Trigonal GaBN2 from first principles

The starting structure is that of BN (P-3m1), with 1/2 of the B replaced by Ga in one ordered arrangement.

Method
Structure relaxed by r2SCAN+rVV10 in the program VASP. Also run on that structure: G0W0@PBE (VASP) and MS2 (GPAW). Relaxed separately: rev-vdW-DF2 (VASP).

Computing times, on virtual CPUs of a shared AMD EPYC server
Method | k-points | One run
r2SCAN+rVV10 (VASP) | 14×14×5 | not given
rev-vdW-DF2 (VASP) | 14×14×5 | not given
MS2 (GPAW) | 14×14×5 | 4.1 min on 2 CPUs
HSE06@PBE (GPAW) | 8×8×3 | 2.2 min on 2 CPUs
G0W0@PBE (VASP) | 6×6×2 | not given
One run is the wall time to compute the 4-atom cell from scratch, at fixed geometry with those k-points, plus any analysis of its bands, orbitals and charges, which differs between methods.

A machine-learned potential finds that this structure, once disturbed, distorts and gains at least 658 meV per atom. The G0W0@PBE gap is rough, as its k-mesh is coarse.

Properties
Property | Method and value
Band gap (eV) | r2SCAN+rVV10 gives 1.11, G0W0@PBE gives 2.18, rev-vdW-DF2 gives 0.86, MS2 gives 1.21
Formation energy (eV/atom) | r2SCAN+rVV10 gives −0.007, rev-vdW-DF2 gives 0.043
Volume per atom (Å³) | r2SCAN+rVV10 gives 12.72, rev-vdW-DF2 gives 12.94
Harmonic-mean electron mass (m_e) | r2SCAN+rVV10 gives 0.377, rev-vdW-DF2 gives 0.371

In r2SCAN+rVV10 the gap is direct; the valence edge is mainly N p.

Structure
The crystal is trigonal (P3m1). Its primitive cell in extended XYZ format, in Å:
4
Lattice="2.8669 0 0 -1.4334 2.4828 0 0 0 7.1503" pbc="T T T"
B 0 1.655 0.931
N 0 0 0.903
N 0 0 4.203
Ga 1.433 0.828 4.689

Ga has 3 N at 1.73 Å; B has 3 N at 1.66 Å.